Relaxed structures: Ba2ZrTiO6

In Ba2ZrTiO6, every Ti atom was replaced by Sn or Hf. Each began in the structure of Ba2ZrTiO6, and the atoms and the lattice relaxed within its symmetry.

Ba2ZrHfO6 (P4/mmm), relaxed in PBEsol (VASP):
{"group": "P4/mmm", "cell": {"a": 5.889, "c": 4.164}, "sites": [["Ba", "2e", 0, 0.5, 0.5], ["Hf", "1a", 0, 0, 0], ["O", "1b", 0, 0, 0.5], ["O", "1d", 0.5, 0.5, 0.5], ["O", "4j", 0.2487, 0.2487, 0], ["Zr", "1c", 0.5, 0.5, 0]]}

Ba2ZrHfO6 (P4/mmm), held on the lattice of Ba2ZrTiO6, relaxed in PBEsol (VASP):
{"group": "P4/mmm", "cell": {"a": 5.75, "c": 4.102}, "sites": [["Ba", "2e", 0, 0.5, 0.5], ["Hf", "1a", 0, 0, 0], ["O", "1b", 0, 0, 0.5], ["O", "1d", 0.5, 0.5, 0.5], ["O", "4j", 0.2488, 0.2488, 0], ["Zr", "1c", 0.5, 0.5, 0]]}
